Relaxed structures: NaSrP

In NaSrP, every Na atom was replaced by Li, K or Cs. Each began in the structure of NaSrP, and the atoms and the lattice relaxed within its symmetry.

NaSrP (R-3m), relaxed in PBEsol (VASP):
{"group": "R-3m", "cell": {"a": 4.875, "c": 25.541}, "sites": [["Na", "6c", 0, 0, 0.1422], ["P", "3a", 0, 0, 0], ["P", "3b", 0, 0, 0.5], ["Sr", "6c", 0, 0, 0.3849]]}

NaSrP (R-3m), relaxed in SOGGA (VASP):
{"group": "R-3m", "cell": {"a": 4.865, "c": 25.504}, "sites": [["Na", "6c", 0, 0, 0.1426], ["P", "3a", 0, 0, 0], ["P", "3b", 0, 0, 0.5], ["Sr", "6c", 0, 0, 0.3849]]}

LiSrP (R-3m), relaxed in PBEsol (VASP):
{"group": "R-3m", "cell": {"a": 4.475, "c": 27.144}, "sites": [["Li", "6c", 0, 0, 0.1603], ["P", "3a", 0, 0, 0], ["P", "3b", 0, 0, 0.5], ["Sr", "6c", 0, 0, 0.3885]]}

LiSrP (R-3m), relaxed in SOGGA (VASP):
{"group": "R-3m", "cell": {"a": 4.461, "c": 27.12}, "sites": [["Li", "6c", 0, 0, 0.1612], ["P", "3a", 0, 0, 0], ["P", "3b", 0, 0, 0.5], ["Sr", "6c", 0, 0, 0.3886]]}

KSrP (R-3m), relaxed in PBEsol (VASP):
{"group": "R-3m", "cell": {"a": 5.273, "c": 24.928}, "sites": [["K", "6c", 0, 0, 0.1357], ["P", "3a", 0, 0, 0], ["P", "3b", 0, 0, 0.5], ["Sr", "6c", 0, 0, 0.3825]]}

KSrP (R-3m), relaxed in SOGGA (VASP):
{"group": "R-3m", "cell": {"a": 5.261, "c": 24.881}, "sites": [["K", "6c", 0, 0, 0.1358], ["P", "3a", 0, 0, 0], ["P", "3b", 0, 0, 0.5], ["Sr", "6c", 0, 0, 0.3824]]}

CsSrP (R-3m), unstable to distortion according to a learned potential, relaxed in PBEsol (VASP):
{"group": "R-3m", "cell": {"a": 5.626, "c": 25.207}, "sites": [["Cs", "6c", 0, 0, 0.1373], ["P", "3a", 0, 0, 0], ["P", "3b", 0, 0, 0.5], ["Sr", "6c", 0, 0, 0.3833]]}

CsSrP (R-3m), unstable to distortion according to a learned potential, relaxed in SOGGA (VASP):
{"group": "R-3m", "cell": {"a": 5.588, "c": 25.199}, "sites": [["Cs", "6c", 0, 0, 0.137], ["P", "3a", 0, 0, 0], ["P", "3b", 0, 0, 0.5], ["Sr", "6c", 0, 0, 0.3833]]}
